Tetragonal BaPb3Se3S from first principles

BaPb3Se3S was built from BaSr3S4 (P4/mmm) by replacing Sr by Pb, then replacing 75% of the S by Se in an ordered pattern.

Method
The geometry is from HSE06 (VASP, 520 eV cutoff) under symmetry constraints. Values from r2SCAN (VASP) and the machine-learned potential SevenNet-0 follow a separate relaxation.

Computing times, on virtual CPUs of a shared Intel Xeon server
Method | k-points | One run
HSE06 (VASP) | 2×2×2 | 8.5 min on 16 CPUs
r2SCAN (VASP) | 4×4×4 | 5.7 min on 8 CPUs
SevenNet-0 | n/a | under 1 s on 1 CPU
One run is the wall time to compute the 16-atom cell from scratch, at fixed geometry with those k-points, plus any analysis of its bands, orbitals and charges, which differs between methods. Semilocal runs correct the energies, forces and stresses of HSE06 (VASP) for a coarse k-mesh, and a single run's time leaves them out.

A machine-learned potential finds that this structure, once disturbed, distorts and gains at least 9 meV per atom. Spin-orbit coupling is left out of the properties listed below, though the crystal holds Pb. The formation energy's elemental references include the S8 molecule. The HSE06 k-mesh is coarse, which can put its gap about 0.1 eV off.

Properties
Method | Band gap (eV) | Formation energy (eV/atom) | Volume per atom (Å³) | Harmonic-mean electron mass (m_e)
HSE06 | 1.40 | −0.987 | 30.49 | n/a
r2SCAN | 1.18 | −1.072 | 30.66 | 0.196
SevenNet-0 | n/a | −0.930 | 31.27 | n/a

In HSE06 the gap is direct in this ordered cell; the valence edge is mainly Se p and Pb s; the conduction edge is mainly Pb p. PBEsol in the program VASP disagrees on the band gap, giving 0.73 eV.

Stability
At 0 K, SevenNet-0 finds it unstable, with imaginary vibration at the zone centre (down to 88i cm⁻¹).

Structure
The crystal is tetragonal (I4/mmm). Its primitive cell in POSCAR format:
BaPb3Se3S
1.0
-4.4305 4.4305 0
-4.4305 -4.4305 0
4.4305 0 12.4248
Se S Pb Ba
6 2 6 2
Direct
0 0.5 0
0.5 0 0
0.25 0.75 0.5
0.75 0.25 0.5
0.1304 0.1304 0.2608
0.8696 0.8696 0.7392
0.6278 0.6278 0.2556
0.3722 0.3722 0.7444
0.2547 0.2547 0.5094
0.7453 0.7453 0.4906
0.1276 0.6276 0.2552
0.6276 0.1276 0.2552
0.3724 0.8724 0.7448
0.8724 0.3724 0.7448
0 0 0
0.5 0.5 0